Relaxed structures: Cd5SSe2Te2

Films of Cd5SSe2Te2 with (11-20) faces were cut to different thicknesses. Each has the bulk's composition, and bare surfaces. Indices refer to the conventional cell of the ordered crystal (R3m). The in-plane lattice was held at the bulk's, and all atoms relaxed.

Cd5SSe2Te2 (R3m), relaxed in PBE (Quantum ESPRESSO):
{"group": "R3m", "cell": {"a": 4.469, "c": 54.792}, "sites": [["Cd", "3a", 0, 0, 0.007], ["Cd", "3a", 0, 0, 0.1952], ["Cd", "3a", 0, 0, 0.3997], ["Cd", "3a", 0, 0, 0.6012], ["Cd", "3a", 0, 0, 0.7974], ["S", "3a", 0, 0, 0.0538], ["Se", "3a", 0, 0, 0.4488], ["Se", "3a", 0, 0, 0.8464], ["Te", "3a", 0, 0, 0.2474], ["Te", "3a", 0, 0, 0.6531]]}

The (11-20) surface of Cd5SSe2Te2 (R3m), 4.5 Å film, relaxed in PBE (Quantum ESPRESSO):
20
Lattice="18.4455 0.0002 0 -1.0828 7.6643 0 0 0 15.2325" pbc="T T F"
Te 4.506 1.829 6.08
Te 0.109 6.179 6.059
Se 12.123 0.272 6.372
Se 7.803 4.953 6.367
S 15.331 3.159 6.589
Cd 6.967 2.597 7.218
Cd 2.547 7.048 7.192
Cd 14.491 0.907 7.316
Cd 17.642 3.838 7.327
Cd 10.177 5.624 7.286
Cd 18.183 0.006 7.906
Cd 10.718 1.792 7.947
Cd 13.949 4.739 7.917
Cd 3.088 3.216 8.04
Cd 6.426 6.429 8.014
S 14.79 6.992 8.643
Se 8.344 1.121 8.865
Se 11.582 4.104 8.86
Te 0.65 2.347 9.174
Te 3.964 5.661 9.153

The (11-20) surface of Cd5SSe2Te2 (R3m), 6.7 Å film, relaxed in PBE (Quantum ESPRESSO):
30
Lattice="18.4455 0.0002 0 -1.0828 7.6643 0 0 0 17.465" pbc="T T F"
Te -0.212 6.513 6.147
Te 4.43 1.993 6.151
Se 12.039 0.371 6.417
Se 7.749 5.01 6.407
S 15.123 3.3 6.579
Cd 2.448 7.086 6.821
Cd 17.519 3.928 6.892
Cd 7.06 2.533 6.955
Cd 10.233 5.588 6.989
Cd 14.514 0.919 7.068
Se 8.386 1.062 8.732
Cd 11.092 1.385 8.732
Te 0.629 2.477 8.732
Cd 3.514 2.834 8.732
Se 11.561 4.085 8.732
Cd 14.247 4.443 8.732
Te 3.963 5.672 8.732
Cd 6.842 6.02 8.732
S 14.676 7.069 8.732
Cd 17.287 7.354 8.732
Cd 14.514 0.919 10.397
Cd 7.06 2.533 10.51
Cd 10.233 5.588 10.476
Cd 17.519 3.928 10.573
Cd 2.448 7.086 10.644
S 15.123 3.3 10.886
Se 12.039 0.371 11.048
Se 7.749 5.01 11.058
Te 4.43 1.993 11.314
Te -0.212 6.513 11.318

The (11-20) surface of Cd5SSe2Te2 (R3m), 8.9 Å film, relaxed in PBE (Quantum ESPRESSO):
40
Lattice="18.4455 0.0002 0 -1.0828 7.6643 0 0 0 19.6974" pbc="T T F"
Te 4.457 1.973 6.02
Te -0.183 6.47 5.999
Se 12.055 0.355 6.413
Se 7.798 4.999 6.397
S 15.099 3.296 6.64
Cd 2.411 7.136 6.871
Cd 17.48 3.983 6.999
Cd 6.994 2.581 7.075
Cd 10.225 5.626 7.176
Cd 14.459 0.947 7.276
Cd 3.365 2.942 8.44
Cd 17.215 7.439 8.452
Cd 10.982 1.493 8.554
Cd 6.759 6.128 8.555
Cd 14.206 4.511 8.677
Se 8.319 1.129 8.837
Te 0.545 2.515 8.829
Te 3.92 5.724 8.777
S 14.665 7.1 8.847
Se 11.536 4.13 8.897
Se 12.078 0.298 10.8
Te 4.462 1.892 10.92
S 15.207 3.268 10.85
Se 7.777 4.961 10.861
Te 0.003 6.347 10.869
Cd 14.747 0.679 11.02
Cd 7.3 2.296 11.142
Cd 10.441 5.325 11.143
Cd 17.756 3.607 11.246
Cd 2.823 6.774 11.258
Cd 13.917 4.78 12.421
Cd 10.766 1.793 12.521
Cd 6.453 6.414 12.622
Cd 18.022 0.151 12.698
Cd 2.953 3.304 12.827
S 14.558 7.128 13.058
Se 8.34 1.167 13.3
Se 11.514 4.187 13.285
Te 0.358 2.638 13.699
Te 3.916 5.806 13.677
